Relaxed structures: NbMoN2

Biaxial strain was applied to NbMoN2 in the (001) plane. Positive strain is tensile. Indices refer to the conventional cell of the ordered crystal (Cm). On the hexagonal axes of the simpler crystal in which Nb and Mo aren't told apart, (001) is of the type {10-11}. The atoms and the rest of the lattice relaxed, so that the only stress is the imposed one.

NbMoN2 (Cm), -2% biaxial strain in the (001) plane, relaxed in PBEsol (Quantum ESPRESSO):
{"group": "Cm", "cell": {"a": 12.196, "b": 2.82, "c": 7.613, "beta": 114.71}, "sites": [["Mo", "2a", 0.0022, 0.5, 0.505], ["Mo", "2a", 0.1646, 0, 0.8285], ["Mo", "2a", 0.4994, 0.5, 0.9988], ["N", "2a", 0.026, 0, 0.3067], ["N", "2a", 0.1391, 0.5, 0.0256], ["N", "2a", 0.1934, 0.5, 0.6373], ["N", "2a", 0.3078, 0, 0.3662], ["N", "2a", 0.3603, 0, 0.971], ["N", "2a", 0.4748, 0.5, 0.6964], ["Nb", "2a", 0.1634, 0.5, 0.327], ["Nb", "2a", 0.3331, 0.5, 0.1659], ["Nb", "2a", 0.3359, 0, 0.6716]]}

NbMoN2 (Cm), -1% biaxial strain in the (001) plane, relaxed in PBEsol (Quantum ESPRESSO):
{"group": "Cm", "cell": {"a": 12.321, "b": 2.849, "c": 7.588, "beta": 115.23}, "sites": [["Mo", "2a", 0.0024, 0.5, 0.5052], ["Mo", "2a", 0.1644, 0, 0.828], ["Mo", "2a", 0.4994, 0.5, 0.9989], ["N", "2a", 0.0267, 0, 0.3081], ["N", "2a", 0.1385, 0.5, 0.0242], ["N", "2a", 0.1943, 0.5, 0.6388], ["N", "2a", 0.3067, 0, 0.3642], ["N", "2a", 0.3612, 0, 0.9729], ["N", "2a", 0.474, 0.5, 0.6951], ["Nb", "2a", 0.1632, 0.5, 0.3268], ["Nb", "2a", 0.3332, 0.5, 0.166], ["Nb", "2a", 0.3361, 0, 0.6717]]}

NbMoN2 (Cm), +1% biaxial strain in the (001) plane, relaxed in PBEsol (Quantum ESPRESSO):
{"group": "Cm", "cell": {"a": 12.57, "b": 2.907, "c": 7.539, "beta": 116.1}, "sites": [["Mo", "2a", 0.0025, 0.5, 0.5048], ["Mo", "2a", 0.164, 0, 0.8277], ["Mo", "2a", 0.4995, 0.5, 0.9992], ["N", "2a", 0.028, 0, 0.3103], ["N", "2a", 0.1375, 0.5, 0.0219], ["N", "2a", 0.1957, 0.5, 0.6414], ["N", "2a", 0.3049, 0, 0.3607], ["N", "2a", 0.3627, 0, 0.9765], ["N", "2a", 0.4729, 0.5, 0.6928], ["Nb", "2a", 0.1628, 0.5, 0.3266], ["Nb", "2a", 0.3332, 0.5, 0.1663], ["Nb", "2a", 0.3363, 0, 0.6719]]}

NbMoN2 (Cm), +2% biaxial strain in the (001) plane, relaxed in PBEsol (Quantum ESPRESSO):
{"group": "Cm", "cell": {"a": 12.694, "b": 2.936, "c": 7.517, "beta": 116.45}, "sites": [["Mo", "2a", 0.0026, 0.5, 0.5047], ["Mo", "2a", 0.1638, 0, 0.8276], ["Mo", "2a", 0.4995, 0.5, 0.9994], ["N", "2a", 0.0285, 0, 0.3111], ["N", "2a", 0.1371, 0.5, 0.0208], ["N", "2a", 0.1962, 0.5, 0.6426], ["N", "2a", 0.3043, 0, 0.359], ["N", "2a", 0.3633, 0, 0.9779], ["N", "2a", 0.4724, 0.5, 0.6917], ["Nb", "2a", 0.1626, 0.5, 0.3268], ["Nb", "2a", 0.3333, 0.5, 0.1664], ["Nb", "2a", 0.3364, 0, 0.6719]]}

NbMoN2 (Cm), +2% biaxial strain in the (001) plane, other dimensions held, relaxed in PBEsol (Quantum ESPRESSO):
{"group": "Cm", "cell": {"a": 12.694, "b": 2.936, "c": 7.592, "beta": 116.13}, "sites": [["Mo", "2a", 0.0028, 0.5, 0.5051], ["Mo", "2a", 0.1637, 0, 0.8272], ["Mo", "2a", 0.4995, 0.5, 0.9992], ["N", "2a", 0.0281, 0, 0.3104], ["N", "2a", 0.1376, 0.5, 0.0219], ["N", "2a", 0.1957, 0.5, 0.6415], ["N", "2a", 0.3047, 0, 0.3603], ["N", "2a", 0.3628, 0, 0.9768], ["N", "2a", 0.4728, 0.5, 0.6928], ["Nb", "2a", 0.1626, 0.5, 0.3263], ["Nb", "2a", 0.3333, 0.5, 0.1664], ["Nb", "2a", 0.3365, 0, 0.6722]]}
